Relaxed structures: HfTa2NbO8

Films of HfTa2NbO8 with (010) faces were cut to different thicknesses. Each has the bulk's composition, and bare surfaces. Indices refer to the conventional cell of the ordered crystal (Imm2). On the tetragonal axes of the simpler crystal in which Nb and Hf aren't told apart, (010) is of the type {100}. The in-plane lattice was held at the bulk's, and all atoms relaxed.

HfTa2NbO8 (Imm2), relaxed in PBE (Quantum ESPRESSO):
{"group": "Imm2", "cell": {"a": 6.86, "b": 6.978, "c": 6.126}, "sites": [["Hf", "2b", 0, 0.5, 0.7404], ["Nb", "2a", 0, 0, 0.0193], ["O", "4c", 0.2038, 0.5, 0.0036], ["O", "4c", 0.2063, 0.5, 0.4854], ["O", "4d", 0, 0.1975, 0.7456], ["O", "4d", 0, 0.219, 0.2732], ["Ta", "2a", 0, 0, 0.4857], ["Ta", "2b", 0, 0.5, 0.239]]}

The (010) surface of HfTa2NbO8 (Imm2), 3.5 Å film, relaxed in PBE (Quantum ESPRESSO):
12
Lattice="6.126 0 0 0 6.8598 0 0 0 16.0541" pbc="T T F"
O 1.513 3.43 6.767
O 4.575 3.43 6.767
Hf 1.532 0 8.027
Ta 4.588 0 8.027
O 3.108 1.307 8.027
O 6.072 1.321 8.027
Ta 0.042 3.43 8.027
Nb 3.122 3.43 8.027
O 6.072 5.539 8.027
O 3.108 5.553 8.027
O 1.513 3.43 9.287
O 4.575 3.43 9.287

The (010) surface of HfTa2NbO8 (Imm2), 7.0 Å film, relaxed in PBE (Quantum ESPRESSO):
24
Lattice="6.126 0 0 0 6.8598 0 0 0 19.5428" pbc="T T F"
O 4.45 3.43 6.594
O 1.63 3.43 6.66
Ta 6.064 3.43 7.511
O 6.094 1.363 7.784
O 6.094 5.497 7.784
O 3.162 1.348 8.11
Nb 3.035 3.43 8.142
O 3.162 5.512 8.11
Hf 1.476 0 8.439
Ta 4.699 0 8.489
O 1.239 3.43 9.185
O 4.838 3.43 9.16
O 1.775 0 10.382
O 4.302 0 10.358
Ta 1.636 3.43 11.054
Hf 4.539 3.43 11.104
Nb 6.098 0 11.4
O 0.099 2.082 11.433
O 0.099 4.778 11.433
O 3.031 2.067 11.759
O 3.031 4.793 11.759
Ta 3.001 0 12.032
O 1.387 0 12.948
O 4.693 0 12.883

The (010) surface of HfTa2NbO8 (Imm2), 10.5 Å film, relaxed in PBE (Quantum ESPRESSO):
36
Lattice="6.126 0 0 0 6.8598 0 0 0 23.0315" pbc="T T F"
O 4.627 3.43 6.749
O 1.496 3.43 6.757
O 3.112 1.339 7.748
O 3.112 5.52 7.748
Nb 3.039 3.43 7.844
O 6.123 1.351 7.882
O 6.123 5.509 7.882
Ta 4.582 0 8.032
Ta 6.1 3.43 7.962
Hf 1.566 0 8.264
O 1.491 3.43 9.432
O 4.605 3.43 9.369
O 4.537 0 9.914
O 1.579 0 10.174
Ta 3.255 0 11.516
Nb 5.917 0 11.516
O 0.067 2.057 11.516
O 2.991 2.05 11.516
Ta 1.511 3.43 11.516
Hf 4.592 3.43 11.516
O 0.067 4.803 11.516
O 2.991 4.809 11.516
O 1.579 0 12.857
O 4.537 0 13.117
O 1.491 3.43 13.6
O 4.605 3.43 13.663
Hf 1.566 0 14.767
Ta 4.582 0 15
O 6.123 1.351 15.149
Ta 6.1 3.43 15.069
O 6.123 5.509 15.149
Nb 3.039 3.43 15.188
O 3.112 1.339 15.283
O 3.112 5.52 15.283
O 1.496 3.43 16.275
O 4.627 3.43 16.283
